Relaxed structures: TaB2

In TaB2, every Ta atom was replaced by V or Nb. Each began in the structure of TaB2, and the atoms and the lattice relaxed within its symmetry.

VB2 (P6/mmm), held on the lattice of TaB2, relaxed in PBEsol (VASP):
{"group": "P6/mmm", "cell": {"a": 3.088, "c": 3.288}, "sites": [["B", "2d", "1/3", "2/3", 0.5], ["V", "1a", 0, 0, 0]]}
